Crystal record: Y3MoO6 (R-3)

The starting structure is a calculated one from the Alexandria database (agm006022847).

Method
r2SCAN: meta-GGA DFT (our DFT code), gave the structure
PBEsol: plane-wave DFT (our DFT code), relaxed for itself
PET-OMat-S: machine-learned potential, relaxed for itself
HSE06: hybrid DFT (our DFT code), relaxed for itself

Computing times, on virtual CPUs of a shared AMD EPYC server
Method | k-points | One run
r2SCAN (our DFT code) | 3×3×3 | 33 s on 2 CPUs
r2SCAN (VASP) | 3×3×3 | not given
PBEsol (our DFT code) | 3×3×3 | 39 s on 1 CPU
LAK (VASP) | 3×3×3 | not given
OFR2 (VASP) | 3×3×3 | not given
HSE06 (our DFT code) | 2×2×2 | 92 s on 1 CPU
Hartree-Fock (VASP) | 2×2×2 | not given
Hartree-Fock (our DFT code) | 2×2×2 | 1.8 min on 2 CPUs
PET-OMat-S | n/a | under 1 s on 1 CPU
PBEsol+DMFT (w2dynamics) | 6×6×6 | not given
One run is the wall time to compute the 20-atom cell from scratch, at fixed geometry with those k-points, plus any analysis of its bands, orbitals and charges, which differs between methods. Semilocal runs correct the energies, forces and stresses of HSE06 (our DFT code) and Hartree-Fock (our DFT code) for a coarse k-mesh, and a single run's time leaves them out. DMFT's k-points and times are for primitive cells, which can have fewer atoms, and one run covers its bands and all the iterations of its loop.

r2SCAN often misses the gap of magnetic compounds like this one. Bulk Y3MoO6 was computed with parallel spins. At its relaxed geometry under PBEsol, one antiparallel start ends within 15 meV per magnetic atom, so the true order is left open.

Structure
{"space_group": "R-3 (No. 148, hexagonal axes)", "abc_angstrom": [9.48, 9.48, 10.9], "angles": [90, 90, 120], "sites": [["O", "18f", 0.0269, 0.2113, 0.4038], ["O", "18f", 0.1863, 0.1582, 0.1219], ["Y", "18f", 0.0416, 0.2666, 0.2044], ["Mo", "3a", 0, 0, 0], ["Mo", "3b", 0, 0, 0.5]]}

Y has 6 O at 2.22 to 2.33 Å; Mo has 6 O at 2.12 to 2.16 Å.

Properties
Formation energy (eV/atom): r2SCAN gives −3.344, PBEsol gives −3.078, HSE06 gives −3.223
Bulk modulus (GPa): PBEsol gives 160, PET-OMat-S gives 144, HSE06 gives 162
Shear modulus (GPa): PBEsol gives 52, PET-OMat-S gives 59, HSE06 gives 62

The hybrid HSE06 in the program VASP has no result, as it failed a test of convergence.

Stability
At 0 K, PBEsol finds no imaginary vibration at the zone centre.